Relaxed structures: RbCuO2

In RbCuO2, one Rb atom in 8 was replaced by K, Cs or Ba. All runs used one cell of 32 atoms, in which the atoms and the lattice relaxed.

RbCuO2 (C2/c), relaxed in r2SCAN (our DFT code):
{"group": "C2/c", "cell": {"a": 4.841, "b": 11.875, "c": 5.407, "beta": 90.03}, "sites": [["Cu", "4e", 0, 0.498, 0.25], ["O", "8f", 0.0001, 0.3976, 0.9963], ["Rb", "4e", 0, 0.1915, 0.25]]}

RbCuO2 (started in C2/c), relaxed in PBEsol (our DFT code):
{"group": "Cmcm", "cell": {"a": 4.856, "b": 11.699, "c": 5.418}, "sites": [["Cu", "4c", 0, 0.4978, 0.75], ["O", "8f", 0, 0.3962, 0.0042], ["Rb", "4c", 0, 0.1904, 0.75]]}

RbCuO2 (C2/c), relaxed in vdW-DF3-opt2 (Quantum ESPRESSO):
{"group": "C2/c", "cell": {"a": 4.732, "b": 11.867, "c": 5.46, "beta": 90.03}, "sites": [["Cu", "4e", 0, 0.4976, 0.25], ["O", "8f", 0.0001, 0.3967, 0.9956], ["Rb", "4e", 0, 0.1929, 0.25]]}

RbCuO2 (C2/c), relaxed in r2SCAN+D3(BJ)-ATM (our DFT code):
{"group": "C2/c", "cell": {"a": 4.744, "b": 11.897, "c": 5.4, "beta": 90.03}, "sites": [["Cu", "4e", 0, 0.498, 0.25], ["O", "8f", 0.0001, 0.3978, 0.9962], ["Rb", "4e", 0, 0.193, 0.25]]}

K substituting for Rb in RbCuO2 (C2/c), 1 in 8, relaxed in r2SCAN (our DFT code):
32
Lattice="2.3977 -5.9192 5.4042 2.3977 5.9192 5.4042 -9.5907 0 0" pbc="T T T"
Cu -2.364 0.035 1.349
Cu -7.227 0.012 1.352
O -7.191 -1.24 2.681
O -2.401 -1.209 2.68
O -7.202 1.195 2.727
O -2.389 1.222 2.723
Rb -2.398 -3.666 4.053
K -7.193 -3.604 4.053
Cu -7.193 -0.048 4.053
Cu -2.398 -0.018 4.053
Rb -4.802 2.27 4.05
Rb 0.007 2.27 4.056
O -4.89 -4.704 5.389
O 0.094 -4.69 5.379
O -2.394 -1.209 5.427
O 2.396 -1.24 5.425
O -7.184 1.195 5.38
O -2.406 1.222 5.383
O -4.825 4.704 5.417
O 0.029 4.715 5.425
Rb -2.403 3.661 6.749
Rb -4.8 -2.288 6.755
Rb 0.005 -2.258 6.762
Cu -2.431 0.035 6.757
Cu 2.432 0.012 6.755
Rb 2.402 3.631 6.756
O -2.426 -1.204 8.085
O 2.427 -1.215 8.093
O -2.492 1.23 8.132
O 2.492 1.215 8.122
Cu -2.467 -0.016 9.457
Cu 2.467 -0.016 9.457

K substituting for Rb in RbCuO2 (C2/c), 1 in 8, relaxed in PBEsol (our DFT code):
32
Lattice="2.4076 -5.8323 5.4153 2.4076 5.8323 5.4153 -9.6309 0 0.0002" pbc="T T T"
Cu -7.253 0.016 1.355
Cu -2.379 0.035 1.352
O -7.22 -1.234 2.685
O -2.412 -1.209 2.683
O -7.231 1.197 2.734
O -2.4 1.219 2.732
K -7.223 -3.563 4.062
Rb -2.408 -3.625 4.062
Cu -7.223 -0.046 4.062
Cu -2.408 -0.023 4.062
Rb -4.821 2.223 4.059
Rb 0.005 2.223 4.064
O -4.9 -4.619 5.397
O 0.085 -4.607 5.388
O -2.403 -1.209 5.44
O 2.404 -1.234 5.438
O -7.215 1.197 5.389
O -2.416 1.219 5.391
O -4.84 4.619 5.432
O 0.024 4.628 5.439
Rb -4.82 -2.238 6.768
Rb 0.006 -2.214 6.773
Cu -2.437 0.035 6.771
Cu 2.437 0.016 6.768
Rb -2.414 3.618 6.766
Rb 2.412 3.595 6.77
O -2.432 -1.205 8.1
O 2.432 -1.214 8.106
O 2.492 1.214 8.142
O -2.492 1.226 8.151
Cu -2.468 -0.019 9.477
Cu 2.468 -0.019 9.477

K substituting for Rb in RbCuO2 (C2/c), 1 in 8, relaxed in r2SCAN+D3(BJ)-ATM (our DFT code):
32
Lattice="2.3487 -5.9293 5.3977 2.3487 5.9293 5.3977 -9.3957 0 0.0004" pbc="T T T"
Cu -2.314 0.035 1.348
Cu -7.083 0.013 1.35
O -7.046 -1.239 2.678
O -2.352 -1.209 2.677
O -7.057 1.195 2.724
O -2.339 1.221 2.721
Rb -2.349 -3.661 4.048
K -7.047 -3.594 4.049
Cu -7.047 -0.048 4.049
Cu -2.349 -0.02 4.048
Rb -4.705 2.294 4.044
Rb 0.007 2.294 4.053
O -4.796 -4.714 5.382
O 0.097 -4.699 5.373
O -2.346 -1.209 5.42
O 2.348 -1.239 5.419
O -7.037 1.195 5.373
O -2.359 1.221 5.376
O -4.728 4.716 5.41
O 0.028 4.726 5.419
Rb -4.701 -2.312 6.744
Cu -2.384 0.035 6.749
Cu 2.385 0.013 6.747
Rb -2.354 3.649 6.739
Rb 0.005 -2.28 6.756
Rb 2.352 3.618 6.75
O -2.377 -1.203 8.076
O 2.379 -1.214 8.084
O -2.446 1.23 8.122
O 2.447 1.216 8.112
Cu -2.421 -0.015 9.446
Cu 2.42 -0.015 9.446

Cs substituting for Rb in RbCuO2 (C2/c), 1 in 8, relaxed in r2SCAN (our DFT code):
32
Lattice="2.4541 -5.9545 5.4061 2.4541 5.9545 5.4061 -9.8204 0 0.0017" pbc="T T T"
Cu -7.326 0.033 1.353
Cu -2.496 0.015 1.353
O -7.378 -1.194 2.686
O -2.446 -1.217 2.685
O -7.357 1.237 2.72
O -2.465 1.216 2.721
Cs -7.366 -3.748 4.056
Rb -2.456 -3.648 4.055
Cu -7.366 0.001 4.056
Cu -2.456 -0.022 4.055
Rb -4.904 2.275 4.057
Rb -0.008 2.275 4.054
O -0.125 -4.753 5.391
O -4.787 -4.742 5.385
O -7.355 -1.194 5.427
O -2.466 -1.217 5.425
O -2.446 1.216 5.389
O 2.446 1.237 5.391
O -4.875 4.735 5.435
O -0.038 4.727 5.427
Rb -0.01 -2.286 6.749
Rb -4.901 -2.258 6.76
Cu -2.416 0.015 6.757
Cu 2.414 0.033 6.758
Rb -2.448 3.668 6.767
Rb 2.443 3.697 6.757
O -2.42 -1.227 8.09
O 2.418 -1.219 8.082
O -2.332 1.202 8.126
O 2.33 1.213 8.132
Cu -2.366 -0.033 9.462
Cu 2.363 -0.033 9.461

Cs substituting for Rb in RbCuO2 (C2/c), 1 in 8, relaxed in PBEsol (our DFT code):
32
Lattice="2.4576 -5.8643 5.419 2.4576 5.8643 5.419 -9.8334 0 0.0012" pbc="T T T"
Cu -7.341 0.034 1.355
Cu -2.493 0.018 1.357
O -7.387 -1.195 2.688
O -2.449 -1.216 2.689
O -7.368 1.232 2.729
O -2.467 1.213 2.731
Cs -7.376 -3.693 4.065
Rb -2.459 -3.611 4.065
Cu -7.376 -0.006 4.065
Cu -2.459 -0.025 4.065
Rb -4.911 2.229 4.067
Rb -0.007 2.229 4.063
O -4.81 -4.652 5.395
O -0.109 -4.662 5.402
O -7.364 -1.195 5.443
O -2.469 -1.216 5.44
O -7.383 1.232 5.401
O -2.451 1.213 5.399
O -4.886 4.648 5.448
O -0.032 4.641 5.442
Rb -4.908 -2.214 6.776
Rb -0.009 -2.238 6.77
Cu -2.424 0.018 6.773
Cu 2.423 0.034 6.774
Rb -2.451 3.626 6.779
Rb 2.447 3.65 6.773
O -2.428 -1.224 8.106
O 2.426 -1.216 8.1
O -2.352 1.202 8.147
O 2.349 1.212 8.154
Cu -2.383 -0.033 9.484
Cu 2.381 -0.033 9.483

Cs substituting for Rb in RbCuO2 (C2/c), 1 in 8, relaxed in vdW-DF3-opt2 (Quantum ESPRESSO):
32
Lattice="2.3974 -5.9482 5.4601 2.3974 5.9482 5.4601 -9.5927 0 0.0014" pbc="T T T"
Cu -7.157 0.037 1.366
Cu -2.437 0.021 1.367
O -7.207 -1.206 2.708
O -2.388 -1.226 2.709
O -7.188 1.246 2.751
O -2.406 1.226 2.752
Cs -7.195 -3.72 4.096
Rb -2.399 -3.623 4.096
Cu -7.195 -0.006 4.096
Cu -2.399 -0.026 4.096
Rb -4.79 2.286 4.1
Rb -0.008 2.286 4.092
O -4.677 -4.727 5.435
O -0.121 -4.738 5.441
O -7.202 1.246 5.442
O -2.391 1.226 5.44
O -7.183 -1.206 5.485
O -2.409 -1.226 5.483
O -4.764 4.718 5.493
O -0.036 4.71 5.485
Rb -4.788 -2.269 6.831
Rb -0.008 -2.3 6.815
Cu -2.36 0.021 6.825
Cu 2.36 0.037 6.825
Rb -2.392 3.649 6.836
Rb 2.388 3.679 6.82
O -2.364 -1.238 8.166
O 2.363 -1.23 8.159
O -2.279 1.211 8.211
O 2.277 1.221 8.216
Cu -2.311 -0.04 9.557
Cu 2.308 -0.04 9.554

Cs substituting for Rb in RbCuO2 (C2/c), 1 in 8, relaxed in r2SCAN+D3(BJ)-ATM (our DFT code):
32
Lattice="2.4078 -5.9632 5.3992 2.4078 5.9632 5.3992 -9.6338 0 0.0012" pbc="T T T"
Cu -7.185 0.033 1.351
Cu -2.451 0.015 1.351
O -7.237 -1.193 2.682
O -2.4 -1.217 2.682
O -7.217 1.237 2.716
O -2.418 1.215 2.718
Rb -2.409 -3.632 4.05
Cu -2.409 -0.023 4.05
Rb -0.007 2.294 4.048
Cs -7.226 -3.735 4.051
Cu -7.226 0.001 4.051
Rb -4.811 2.294 4.052
O -4.69 -4.752 5.378
O -0.129 -4.763 5.384
O -7.214 -1.193 5.419
O -2.418 -1.217 5.418
O -2.4 1.215 5.382
O 2.399 1.237 5.384
O -4.78 4.744 5.428
O -0.039 4.735 5.42
Rb -0.009 -2.307 6.739
Cu -2.367 0.015 6.749
Cu 2.367 0.033 6.749
Rb 2.398 3.688 6.745
Rb -4.808 -2.275 6.754
Rb -2.401 3.657 6.761
O -2.371 -1.228 8.079
O 2.37 -1.219 8.071
O -2.282 1.2 8.115
O 2.28 1.211 8.122
Cu 2.313 -0.035 9.448
Cu -2.316 -0.035 9.45

Ba substituting for Rb in RbCuO2 (C2/c), 1 in 8, spin-polarized, relaxed in r2SCAN (our DFT code):
32
Lattice="2.4097 -5.8723 5.4393 2.4097 5.8723 5.4393 -9.6216 0 -0.0075" pbc="T T T"
Cu -7.296 0.001 1.35
Cu -2.329 0.049 1.364
O -7.216 -1.304 2.707
O -2.412 -1.207 2.693
O -7.248 1.171 2.775
O -2.364 1.224 2.751
Rb -2.402 -3.64 4.076
Ba -7.213 -3.545 4.072
Cu -7.213 -0.087 4.072
Cu -2.402 -0.022 4.076
Rb -4.825 2.215 4.051
Rb 0.021 2.215 4.102
O -5.061 -4.633 5.381
O 0.239 -4.614 5.421
O 2.411 -1.304 5.446
O -7.178 1.171 5.37
O -2.44 1.224 5.401
O -4.836 4.655 5.39
O -2.393 -1.207 5.46
O 0.029 4.685 5.463
Rb 2.395 3.593 6.694
Rb -2.392 3.689 6.678
Cu -2.476 0.049 6.788
Cu 2.492 0.001 6.803
Rb -4.789 -2.279 6.898
Rb -0.003 -2.183 6.913
O -2.423 -1.187 8.128
O 2.441 -1.217 8.202
O 2.666 1.239 8.211
O -2.634 1.258 8.171
Cu -2.52 -0.006 9.497
Cu 2.535 -0.006 9.534

Ba substituting for Rb in RbCuO2 (C2/c), 1 in 8, spin-polarized, relaxed in PBEsol (our DFT code):
32
Lattice="2.4072 -5.7904 5.4428 2.4072 5.7904 5.4428 -9.6269 0 -0.0008" pbc="T T T"
Cu -7.309 -0.003 1.36
Cu -2.33 0.057 1.36
O -7.218 -1.303 2.702
O -2.42 -1.203 2.691
O -7.257 1.162 2.775
O -2.372 1.228 2.756
Rb -2.406 -3.587 4.082
Ba -7.22 -3.504 4.081
Cu -7.22 -0.094 4.081
Cu -2.406 -0.021 4.082
Rb -4.823 2.171 4.071
Rb 0.01 2.171 4.092
O -5.087 -4.562 5.414
O 0.254 -4.528 5.408
O -7.183 1.162 5.387
O -2.441 1.228 5.408
O -4.853 4.574 5.421
O 2.405 -1.303 5.462
O -2.393 -1.203 5.472
O 0.024 4.604 5.46
Rb -2.387 3.647 6.695
Rb 2.376 3.557 6.701
Cu 2.496 -0.003 6.803
Cu -2.482 0.057 6.803
Rb -4.781 -2.233 6.905
Rb -0.019 -2.144 6.911
O -2.43 -1.186 8.146
O 2.447 -1.217 8.185
O 2.682 1.228 8.192
O -2.659 1.262 8.198
Cu -2.539 -0.008 9.517
Cu 2.54 -0.008 9.532

Ba substituting for Rb in RbCuO2 (C2/c), 1 in 8, spin-polarized, relaxed in r2SCAN+D3(BJ)-ATM (our DFT code):
32
Lattice="2.3678 -5.88 5.4327 2.3678 5.88 5.4327 -9.4533 0 -0.008" pbc="T T T"
Cu -7.167 0.003 1.348
Cu -2.29 0.049 1.362
O -7.092 -1.302 2.702
O -2.367 -1.208 2.689
O -2.323 1.222 2.748
O -7.121 1.171 2.771
Rb -4.739 2.235 4.042
Rb -2.36 -3.636 4.071
Ba -7.087 -3.539 4.067
Cu -7.087 -0.087 4.067
Cu -2.36 -0.024 4.071
Rb 0.019 2.235 4.1
O -4.959 -4.639 5.374
O 0.223 -4.621 5.414
O 2.372 -1.302 5.44
O -7.053 1.171 5.363
O -2.397 1.222 5.394
O -4.751 4.664 5.383
O -2.353 -1.208 5.453
O 0.028 4.694 5.456
Rb 2.352 3.584 6.687
Rb -2.349 3.678 6.671
Cu -2.43 0.049 6.78
Cu 2.447 0.003 6.794
Rb -4.704 -2.296 6.887
Rb -0.003 -2.202 6.904
O -2.38 -1.186 8.119
O 2.399 -1.216 8.191
O 2.607 1.241 8.201
O -2.575 1.259 8.161
Cu -2.47 -0.005 9.486
Cu 2.485 -0.005 9.522
